Trigonal CuAu5Ga2Bi2 from first principles

This crystal was derived from CoAu5In2Bi2 (P3m1; itself made from Au3In2 by substitution) by replacing In by Ga, then replacing Co by Cu.

Method
The geometry is from PBEsol (GPAW, 650 eV cutoff) under symmetry constraints. Values from the machine-learned potential PET-OMat-S follow a separate relaxation.

Computing times, on virtual CPUs of a shared Intel Xeon server
Method | k-points | One run
PBEsol (GPAW) | 8×8×3 | 1.8 min on 6 CPUs
r2SCAN (VASP) | 8×8×3 | not given
PET-OMat-S | n/a | under 1 s on 1 CPU
One run is the wall time to compute the 10-atom cell from scratch, at fixed geometry with those k-points, plus any analysis of its bands, orbitals and charges, which differs between methods.

The density of states is a broadened average over interpolated bands, and can be 20% or more from the value at the Fermi level itself.

Structure
data_CuAu5Ga2Bi2
_symmetry_space_group_name_H-M 'P3m1'
_symmetry_Int_Tables_number 156
_cell_length_a 4.392
_cell_length_b 4.392
_cell_length_c 12.831
_cell_angle_alpha 90
_cell_angle_beta 90
_cell_angle_gamma 120
loop_
_atom_site_label
_atom_site_fract_x
_atom_site_fract_y
_atom_site_fract_z
Cu1 0.3333 0.6667 0.9309
Ga1 0 0 0.3896
Ga2 0.3333 0.6667 0.6236
Au1 0.3333 0.6667 0.3932
Au2 0 0 0.0758
Au3 0.6667 0.3333 0.9696
Au4 0 0 0.6086
Au5 0.6667 0.3333 0.5022
Bi1 0.3333 0.6667 0.1707
Bi2 0 0 0.8358

Properties
Property | PBEsol | PET-OMat-S
Formation energy (eV/atom) | −0.024 | −0.032
Volume per atom (Å³) | 21.43 | 22.87
Bulk modulus (GPa) | n/a | 60
Density of states at E_F (states/eV per atom) | 0.36 | n/a

It has no band gap in PBEsol.

Stability
At 0 K, PET-OMat-S finds no imaginary vibration in a supercell of 40 atoms.